Relaxed structures: Hg3Se2Te

In Hg3Se2Te, every Hg atom was replaced by Zn or Cd. Each began in the structure of Hg3Se2Te, and the atoms and the lattice relaxed within its symmetry.

Hg3Se2Te (C2), relaxed in r2SCAN (our DFT code):
{"group": "C2", "cell": {"a": 7.928, "b": 4.483, "c": 10.032, "beta": 91.11}, "sites": [["Hg", "2a", 0, 0.2762, 0], ["Hg", "4c", 0.1468, 0.8603, 0.3252], ["Se", "4c", 0.242, 0.2553, 0.1628], ["Te", "2b", 0, 0.4925, 0.5]]}

Zn3Se2Te (C222), relaxed in r2SCAN (our DFT code):
{"group": "C222", "cell": {"a": 4.034, "b": 7.162, "c": 9.284}, "sites": [["Se", "4k", 0.25, 0.25, 0.8409], ["Te", "2c", 0, 0.5, 0.5], ["Zn", "2b", 0, 0.5, 0], ["Zn", "4k", 0.25, 0.25, 0.3198]]}

Cd3Se2Te (C2), relaxed in PBEsol (VASP):
{"group": "C2", "cell": {"a": 7.605, "b": 4.256, "c": 9.926, "beta": 90.02}, "sites": [["Cd", "2a", 0, 0.5034, 0], ["Cd", "4c", 0.2484, 0.2482, 0.6794], ["Se", "4c", 0.2493, 0.2491, 0.1583], ["Te", "2b", 0, 0.502, 0.5]]}

Cd3Se2Te (C2), relaxed in r2SCAN (our DFT code):
{"group": "C2", "cell": {"a": 7.636, "b": 4.29, "c": 10.078, "beta": 90.01}, "sites": [["Cd", "2a", 0, 0.5019, 0], ["Cd", "4c", 0.2488, 0.2488, 0.6792], ["Se", "4c", 0.2496, 0.2495, 0.1587], ["Te", "2b", 0, 0.5015, 0.5]]}

Cd3Se2Te (C2), held on the lattice of Hg3Se2Te, relaxed in PBEsol (VASP):
{"group": "C2", "cell": {"a": 7.702, "b": 4.297, "c": 9.823, "beta": 91.16}, "sites": [["Cd", "2a", 0, 0.479, 0], ["Cd", "4c", 0.2342, 0.7616, 0.3206], ["Se", "4c", 0.2445, 0.7559, 0.8414], ["Te", "2b", 0, 0.4859, 0.5]]}

Cd3Se2Te (C2), held on the lattice of Hg3Se2Te, relaxed in r2SCAN (our DFT code):
{"group": "C2", "cell": {"a": 7.924, "b": 4.484, "c": 10.032, "beta": 91.09}, "sites": [["Cd", "2a", 0, 0.4962, 0], ["Cd", "4c", 0.2495, 0.7485, 0.3205], ["Se", "4c", 0.2494, 0.7511, 0.8409], ["Te", "2b", 0, 0.5048, 0.5]]}
